Relaxed structures: Fe2Co3Ni3

In Fe2Co3Ni3, every Fe atom was replaced by Mn or Cu. Each began in the structure of Fe2Co3Ni3, and the atoms and the lattice relaxed within its symmetry.

Fe2Co3Ni3 (R-3m), spin-polarized, unstable to distortion according to a learned potential, relaxed in PBE (Quantum ESPRESSO):
{"group": "R-3m", "cell": {"a": 4.009, "c": 19.416}, "sites": [["Co", "3a", 0, 0, 0], ["Co", "6c", 0, 0, 0.1221], ["Fe", "6c", 0, 0, 0.2464], ["Ni", "3b", 0, 0, 0.5], ["Ni", "6c", 0, 0, 0.3719]]}
